Relaxed structures: Cu2CdSnS2Se2

In Cu2CdSnS2Se2, one Sn atom in 4 was replaced by Ga or Pb. All runs used one cell of 32 atoms, in which the atoms and the lattice relaxed.

Cu2CdSnS2Se2 (C2), relaxed in r2SCAN+rVV10:
{"group": "C2", "cell": {"a": 12.445, "b": 5.683, "c": 5.697, "beta": 116.79}, "sites": [["Cd", "2a", 0, 0.9921, 0], ["Cu", "4c", 0.2498, 0.999, 0.7206], ["S", "4c", 0.1376, 0.745, 0.3941], ["Se", "4c", 0.1435, 0.259, 0.8863], ["Sn", "2b", 0, 0.5102, 0.5]]}

Cu2CdSnS2Se2 (C2), relaxed in PBE0+SOC:
{"group": "C2", "cell": {"a": 12.539, "b": 5.734, "c": 5.748, "beta": 116.73}, "sites": [["Cd", "2a", 0, 0.9911, 0], ["Cu", "4c", 0.2494, 0.0002, 0.721], ["S", "4c", 0.1338, 0.7431, 0.3931], ["Se", "4c", 0.1404, 0.2609, 0.8823], ["Sn", "2b", 0, 0.5087, 0.5]]}

Ga substituting for Sn in Cu2CdSnS2Se2 (C2), 1 in 4, relaxed in r2SCAN:
32
Lattice="2.56 5.6657 -5.0694 -2.56 5.6657 5.0694 12.4782 0 0.0289" pbc="T T T"
Cu 11.144 5.674 -3.615
S 3.274 4.225 -3.072
S 9.387 6.992 -3.035
Sn 1.28 2.889 -2.535
Ga 7.519 5.737 -2.52
S 11.764 4.225 -1.968
S 5.651 6.992 -2.005
Cu 10.011 2.877 -1.398
Cu 3.894 5.674 -1.425
Cu 10.035 8.461 -1.43
Se 8.248 4.367 -0.661
Se 2.078 1.458 -0.565
Se 2.106 7.138 -0.569
Se 8.316 9.963 -0.555
Cd 6.282 2.784 0.043
Cd 0.026 5.619 0.013
Cd 6.196 8.449 -0.014
Cd 12.453 11.285 0.016
Se 10.372 1.472 0.597
Se 4.162 4.297 0.583
Se 10.4 7.124 0.594
Se 4.23 10.032 0.69
Cu 8.619 5.637 1.376
Cu 2.467 8.543 1.427
Cu 2.443 2.796 1.459
S 0.726 4.209 2.023
S 6.948 7.058 2.013
Sn -1.28 2.886 2.535
Sn 4.959 5.726 2.549
S 9.192 4.209 3.075
S 2.971 7.058 3.085
Cu 1.3 5.637 3.722

Ga substituting for Sn in Cu2CdSnS2Se2 (C2), 1 in 4, relaxed in PBEsol:
32
Lattice="2.5398 5.6113 -5.0241 -2.5398 5.6113 5.0241 12.4045 0 0.0412" pbc="T T T"
Cu 11.078 5.619 -3.573
S 3.277 4.196 -3.05
S 9.346 6.934 -3.003
Sn 1.27 2.868 -2.512
Ga 7.472 5.684 -2.491
S 5.599 6.934 -1.98
S 11.668 4.196 -1.933
Cu 9.957 2.842 -1.37
Cu 3.866 5.619 -1.41
Cu 9.979 8.379 -1.402
Se 8.212 4.316 -0.634
Se 2.082 1.431 -0.543
Se 2.11 7.055 -0.545
Se 8.282 9.856 -0.523
Cd 6.24 2.761 0.047
Cd 0.025 5.568 0.015
Cd 6.165 8.372 -0.006
Cd 12.379 11.18 0.026
Se 10.295 1.443 0.586
Se 4.122 4.244 0.564
Se 10.322 7.042 0.584
Se 4.193 9.928 0.675
Cu 2.425 2.768 1.443
Cu 8.569 5.582 1.38
Cu 2.448 8.453 1.412
S 0.748 4.178 2.002
S 6.931 7.003 1.998
Sn -1.27 2.861 2.512
Sn 4.932 5.675 2.533
S 9.117 4.178 3.063
S 2.934 7.003 3.067
Cu 1.296 5.582 3.685

Ga substituting for Sn in Cu2CdSnS2Se2 (C2), 1 in 4, relaxed in r2SCAN+rVV10:
32
Lattice="2.5486 5.6401 -5.0448 -2.5486 5.6401 5.0448 12.4174 0 0.0262" pbc="T T T"
Cu 11.091 5.648 -3.6
S 3.261 4.209 -3.06
S 9.344 6.961 -3.023
Sn 1.274 2.876 -2.522
Ga 7.483 5.711 -2.509
S 11.705 4.209 -1.959
S 5.622 6.961 -1.996
Cu 9.965 2.863 -1.391
Cu 3.875 5.648 -1.418
Cu 9.989 8.422 -1.423
Se 8.211 4.346 -0.658
Se 2.072 1.449 -0.56
Se 2.102 7.104 -0.563
Se 8.28 9.916 -0.55
Cd 6.251 2.773 0.042
Cd 0.028 5.596 0.014
Cd 6.167 8.413 -0.015
Cd 12.39 11.236 0.012
Se 10.315 1.464 0.589
Se 4.137 4.275 0.576
Se 10.346 7.089 0.586
Se 4.207 9.986 0.684
Cu 2.429 2.782 1.449
Cu 8.576 5.61 1.367
Cu 2.453 8.503 1.417
S 0.727 4.191 2.013
S 6.918 7.029 2.001
Sn -1.274 2.873 2.522
Sn 4.934 5.7 2.536
S 9.142 4.191 3.058
S 2.951 7.029 3.07
Cu 1.293 5.61 3.704

Ga substituting for Sn in Cu2CdSnS2Se2 (C2), 1 in 4, relaxed in HSE06:
32
Lattice="2.5902 5.6841 -5.1313 -2.5902 5.6841 5.1313 12.4838 0 -0.0423" pbc="T T T"
Cu 11.177 5.701 -3.729
S 3.254 4.229 -3.121
S 9.395 7.015 -3.122
Sn 1.295 2.892 -2.566
Ga 7.537 5.761 -2.587
S 11.82 4.229 -2.053
S 5.679 7.015 -2.052
Cu 10.021 2.887 -1.455
Cu 10.047 8.495 -1.491
Cu 3.897 5.701 -1.445
Se 8.248 4.382 -0.722
Se 2.068 1.471 -0.6
Se 2.082 7.164 -0.601
Se 8.305 10.002 -0.625
Cd 6.19 8.476 -0.054
Cd 12.47 11.318 -0.052
Cd 6.293 2.792 0.011
Cd 0.014 5.634 0.01
Se 10.401 1.48 0.559
Se 4.179 4.318 0.583
Se 10.415 7.155 0.558
Se 4.235 10.066 0.68
Cu 8.613 5.651 1.329
Cu 2.437 2.81 1.449
Cu 2.462 8.571 1.413
S 0.672 4.219 2.029
S 6.902 7.073 1.988
Sn 4.947 5.741 2.545
Sn -1.295 2.89 2.566
S 9.221 4.219 3.06
S 2.991 7.073 3.101
Cu 1.28 5.651 3.76

Pb substituting for Sn in Cu2CdSnS2Se2 (C2), 1 in 4, relaxed in r2SCAN:
32
Lattice="2.5893 5.7257 -5.12 -2.5893 5.7257 5.12 12.576 0 0.0064" pbc="T T T"
Cu 11.343 5.737 -3.706
S 3.304 4.244 -3.073
S 9.717 7.186 -3.115
Sn 1.295 2.914 -2.56
Pb 7.583 5.809 -2.557
S 11.862 4.244 -2.04
S 5.448 7.186 -1.998
Cu 10.15 2.837 -1.415
Cu 3.822 5.737 -1.408
Cu 10.182 8.617 -1.441
Se 2.122 1.502 -0.585
Se 2.036 7.191 -0.581
Se 8.373 10.062 -0.586
Se 8.438 4.291 -0.508
Cd 6.315 2.815 0.008
Cd 12.503 5.679 -0.03
Cd 6.261 8.541 -0.002
Cd 0.073 11.404 0.036
Se 4.138 10.017 0.515
Se 10.54 1.465 0.587
Se 4.203 4.336 0.593
Se 10.454 7.228 0.592
Cu 2.394 2.891 1.448
Cu 8.706 5.697 1.444
Cu 2.426 8.563 1.421
S 0.671 4.292 1.984
S 6.989 7.117 2.018
Sn -1.295 2.924 2.56
Sn 4.993 5.778 2.563
S 9.316 4.292 3.142
S 2.998 7.117 3.108
Cu 1.28 5.697 3.683

Pb substituting for Sn in Cu2CdSnS2Se2 (C2), 1 in 4, relaxed in PBEsol:
32
Lattice="2.57 5.6706 -5.0774 -2.57 5.6706 5.0774 12.4944 0 0.0125" pbc="T T T"
Cu 11.263 5.67 -3.677
S 3.304 4.219 -3.053
S 9.668 7.126 -3.093
Sn 1.285 2.892 -2.539
Pb 7.532 5.755 -2.532
S 11.76 4.219 -2.012
S 5.396 7.126 -1.972
Cu 10.09 2.811 -1.403
Cu 3.801 5.67 -1.388
Cu 10.114 8.529 -1.415
Se 2.122 1.474 -0.56
Se 2.045 7.112 -0.556
Se 8.337 9.95 -0.56
Se 8.392 4.235 -0.486
Cd 6.267 2.789 0.009
Cd 12.431 5.629 -0.02
Cd 6.227 8.459 0.003
Cd 0.063 11.299 0.032
Se 4.103 9.906 0.498
Se 10.45 1.441 0.569
Se 4.157 4.279 0.573
Se 10.372 7.145 0.573
Cu 2.38 2.858 1.427
Cu 8.656 5.648 1.433
Cu 2.404 8.482 1.415
S 0.695 4.262 1.966
S 6.976 7.061 2.001
Sn -1.285 2.902 2.539
Sn 4.962 5.73 2.545
S 9.23 4.262 3.124
S 2.948 7.061 3.089
Cu 1.268 5.648 3.657

Pb substituting for Sn in Cu2CdSnS2Se2 (C2), 1 in 4, relaxed in r2SCAN+rVV10:
32
Lattice="2.5777 5.7003 -5.0936 -2.5777 5.7003 5.0936 12.5083 0 0.0008" pbc="T T T"
Cu 11.283 5.707 -3.694
S 3.292 4.227 -3.058
S 9.668 7.155 -3.104
Sn 1.289 2.902 -2.547
Pb 7.543 5.786 -2.546
S 11.794 4.227 -2.035
S 5.418 7.155 -1.989
Cu 10.098 2.821 -1.413
Cu 3.803 5.707 -1.399
Cu 10.128 8.578 -1.434
Se 2.118 1.494 -0.58
Se 2.03 7.156 -0.574
Se 8.333 10.015 -0.584
Se 8.397 4.272 -0.51
Cd 6.279 2.806 0.004
Cd 12.433 5.656 -0.036
Cd 6.229 8.507 -0.003
Cd 0.075 11.357 0.037
Se 4.111 9.972 0.51
Se 10.479 1.456 0.575
Se 4.175 4.315 0.585
Se 10.39 7.194 0.58
Cu 2.38 2.878 1.435
Cu 8.658 5.672 1.433
Cu 2.41 8.522 1.413
S 0.67 4.275 1.971
S 6.954 7.087 2.002
Sn -1.289 2.912 2.547
Sn 4.965 5.754 2.547
S 9.261 4.275 3.123
S 2.976 7.087 3.092
Cu 1.272 5.672 3.662

Pb substituting for Sn in Cu2CdSnS2Se2 (C2), 1 in 4, relaxed in HSE06 (doubtful: the result may have an error that comes from the set-up or the analysis):
32
Lattice="2.5949 5.7442 -5.1487 -2.5949 5.7442 5.1487 12.5732 0 -0.0087" pbc="T T T"
Cu 11.33 5.75 -3.731
S 3.256 4.259 -3.114
S 9.622 7.173 -3.137
Sn 1.297 2.921 -2.574
Pb 7.584 5.788 -2.579
S 11.912 4.259 -2.043
S 5.546 7.173 -2.02
Cu 10.164 8.637 -1.453
Cu 10.157 2.854 -1.437
Cu 3.838 5.75 -1.426
Se 2.086 1.512 -0.613
Se 8.405 4.334 -0.556
Se 2.046 7.237 -0.612
Se 8.353 10.112 -0.617
Cd 6.298 2.824 0.002
Cd 12.535 5.701 -0.027
Cd 6.275 8.568 -0.011
Cd 0.038 11.445 0.018
Se 4.169 10.078 0.547
Se 10.527 1.493 0.603
Se 4.22 4.368 0.609
Se 10.487 7.256 0.604
Cu 2.41 2.892 1.445
Cu 8.712 5.734 1.448
Cu 2.416 8.598 1.429
S 0.642 4.279 2.003
S 6.944 7.138 2.013
Sn -1.297 2.926 2.574
Sn 4.989 5.794 2.57
S 9.336 4.279 3.137
S 3.034 7.138 3.127
Cu 1.267 5.734 3.692

Pb substituting for Sn in Cu2CdSnS2Se2 (C2), 1 in 4, relaxed in PBE0+SOC (doubtful: the result may have an error that comes from the set-up or the analysis):
32
Lattice="2.5919 5.7377 -5.1426 -2.5919 5.7377 5.1426 12.564 0 -0.006" pbc="T T T"
Cu 11.319 5.743 -3.721
S 3.252 4.255 -3.112
S 9.608 7.163 -3.132
Sn 1.296 2.918 -2.571
Pb 7.578 5.781 -2.574
S 11.904 4.255 -2.036
S 5.548 7.163 -2.017
Cu 10.151 2.851 -1.435
Cu 3.837 5.743 -1.427
Cu 10.154 8.625 -1.449
Se 2.083 1.509 -0.611
Se 8.395 4.331 -0.557
Se 2.046 7.229 -0.611
Se 8.346 10.101 -0.614
Cd 6.292 2.821 0.004
Cd 12.529 5.694 -0.022
Cd 6.272 8.558 -0.01
Cd 0.035 11.432 0.016
Se 10.518 1.491 0.605
Se 4.218 4.364 0.608
Se 10.481 7.247 0.605
Se 4.169 10.069 0.551
Cu 2.41 2.888 1.443
Cu 8.705 5.73 1.449
Cu 2.413 8.589 1.429
S 0.644 4.274 2.001
S 6.938 7.131 2.012
Sn -1.296 2.923 2.571
Sn 4.986 5.788 2.568
S 9.328 4.274 3.135
S 3.034 7.131 3.124
Cu 1.267 5.73 3.688
